Relaxed structures: LiTaO3

In LiTaO3, every O atom was replaced by S or Se. Each began in the structure of LiTaO3, and the atoms and the lattice relaxed within its symmetry.

LiTaS3 (R3c), unstable to distortion according to a learned potential, relaxed in r2SCAN+D3(BJ)-ATM:
{"group": "R3c", "cell": {"a": 6.241, "c": 16.734}, "sites": [["Li", "6a", 0, 0, 0.4841], ["S", "18b", 0.0045, 0.3627, 0.0483], ["Ta", "6a", 0, 0, 0.284]]}

LiTaSe3 (R3c), relaxed in r2SCAN+D3(BJ)-ATM:
{"group": "R3c", "cell": {"a": 6.55, "c": 17.52}, "sites": [["Li", "6a", 0, 0, 0.48], ["Se", "18b", 0.0253, 0.3359, 0.3757], ["Ta", "6a", 0, 0, 0.3057]]}
